Relaxed structures: NaNO3

In NaNO3, every Na atom was replaced by Li or Ag. Each began in the structure of NaNO3, and the atoms and the lattice relaxed within its symmetry.

NaNO3 (R-3c), relaxed in LDA:
{"group": "R-3c", "cell": {"a": 5.01, "c": 15.51}, "sites": [["N", "6a", 0, 0, 0.25], ["Na", "6b", 0, 0, 0], ["O", "18e", 0, 0.2483, 0.25]]}

LiNO3 (R-3c), relaxed in LDA:
{"group": "R-3c", "cell": {"a": 4.59, "c": 14.32}, "sites": [["Li", "6b", 0, 0, 0], ["N", "6a", 0, 0, 0.25], ["O", "18e", 0, 0.2709, 0.25]]}

AgNO3 (R-3c), relaxed in LDA:
{"group": "R-3c", "cell": {"a": 5.019, "c": 16.263}, "sites": [["Ag", "6b", 0, 0, 0], ["N", "6a", 0, 0, 0.25], ["O", "18e", 0, 0.2495, 0.75]]}

AgNO3 (R-3c), held on the lattice of NaNO3, relaxed in LDA:
{"group": "R-3c", "cell": {"a": 5.01, "c": 15.51}, "sites": [["Ag", "6b", 0, 0, 0], ["N", "6a", 0, 0, 0.25], ["O", "18e", 0, 0.2496, 0.25]]}
